Relaxed structures: TaVO5

Biaxial strain was applied to TaVO5 in the (001) plane. Positive strain is tensile. The atoms and the rest of the lattice relaxed, so that the only stress is the imposed one.

TaVO5 (Pnma), -1.2% biaxial strain in the (001) plane, relaxed in r2SCAN (VASP):
{"group": "Pnma", "cell": {"a": 11.772, "b": 5.493, "c": 7.086}, "sites": [["O", "4b", 0, 0, 0.5], ["O", "4c", 0.0791, 0.75, 0.8223], ["O", "4c", 0.2036, 0.25, 0.4732], ["O", "8d", 0.1237, 0.001, 0.158], ["Ta", "4c", 0.0571, 0.25, 0.3409], ["V", "4c", 0.1547, 0.75, 0.0298]]}

TaVO5 (Pnma), -1.2% biaxial strain in the (001) plane, relaxed in PBEsol (VASP):
{"group": "Pnma", "cell": {"a": 11.771, "b": 5.49, "c": 7.089}, "sites": [["O", "4b", 0, 0, 0.5], ["O", "4c", 0.0776, 0.75, 0.8241], ["O", "4c", 0.2042, 0.25, 0.4714], ["O", "8d", 0.1243, 0.0009, 0.1589], ["Ta", "4c", 0.0575, 0.25, 0.3406], ["V", "4c", 0.1544, 0.75, 0.0302]]}

TaVO5 (Pnma), -2.4% biaxial strain in the (001) plane, relaxed in r2SCAN (VASP):
{"group": "Pnma", "cell": {"a": 11.629, "b": 5.426, "c": 7.186}, "sites": [["O", "4b", 0, 0, 0.5], ["O", "4c", 0.0811, 0.75, 0.8218], ["O", "4c", 0.2026, 0.25, 0.4736], ["O", "8d", 0.1239, 0.002, 0.1579], ["Ta", "4c", 0.0555, 0.25, 0.3393], ["V", "4c", 0.155, 0.75, 0.0296]]}

TaVO5 (Pnma), -2.4% biaxial strain in the (001) plane, relaxed in PBEsol (VASP):
{"group": "Pnma", "cell": {"a": 11.628, "b": 5.423, "c": 7.19}, "sites": [["O", "4b", 0, 0, 0.5], ["O", "4c", 0.0796, 0.75, 0.8238], ["O", "4c", 0.2032, 0.25, 0.4719], ["O", "8d", 0.1247, 0.002, 0.1589], ["Ta", "4c", 0.0559, 0.25, 0.339], ["V", "4c", 0.1548, 0.75, 0.0301]]}

TaVO5 (Pnma), -3.6% biaxial strain in the (001) plane, relaxed in r2SCAN (VASP):
{"group": "Pnma", "cell": {"a": 11.486, "b": 5.359, "c": 7.283}, "sites": [["O", "4b", 0, 0, 0.5], ["O", "4c", 0.0834, 0.75, 0.8214], ["O", "4c", 0.2016, 0.25, 0.4743], ["O", "8d", 0.1241, 0.0031, 0.1579], ["Ta", "4c", 0.0538, 0.25, 0.3378], ["V", "4c", 0.1553, 0.75, 0.0295]]}

TaVO5 (Pnma), -3.6% biaxial strain in the (001) plane, relaxed in PBEsol (VASP):
{"group": "Pnma", "cell": {"a": 11.485, "b": 5.357, "c": 7.291}, "sites": [["O", "4b", 0, 0, 0.5], ["O", "4c", 0.0815, 0.75, 0.8238], ["O", "4c", 0.2022, 0.25, 0.4724], ["O", "8d", 0.1251, 0.0031, 0.1591], ["Ta", "4c", 0.0542, 0.25, 0.3375], ["V", "4c", 0.1551, 0.75, 0.0302]]}

TaVO5 (Pnma), -3.6% biaxial strain in the (001) plane, other dimensions held, relaxed in r2SCAN (VASP):
{"group": "Pnma", "cell": {"a": 11.486, "b": 5.359, "c": 6.985}, "sites": [["O", "4b", 0, 0, 0.5], ["O", "4c", 0.0958, 0.75, 0.8016], ["O", "4c", 0.197, 0.25, 0.4888], ["O", "8d", 0.1193, 0.0064, 0.1474], ["Ta", "4c", 0.0532, 0.25, 0.3351], ["V", "4c", 0.1581, 0.75, 0.0229]]}

TaVO5 (Pnma), -3.6% biaxial strain in the (001) plane, other dimensions held, relaxed in PBEsol (VASP):
{"group": "Pnma", "cell": {"a": 11.485, "b": 5.357, "c": 6.987}, "sites": [["O", "4b", 0, 0, 0.5], ["O", "4c", 0.0944, 0.75, 0.8038], ["O", "4c", 0.1973, 0.25, 0.4873], ["O", "8d", 0.1206, 0.0066, 0.1487], ["Ta", "4c", 0.0535, 0.25, 0.3346], ["V", "4c", 0.1582, 0.75, 0.0237]]}
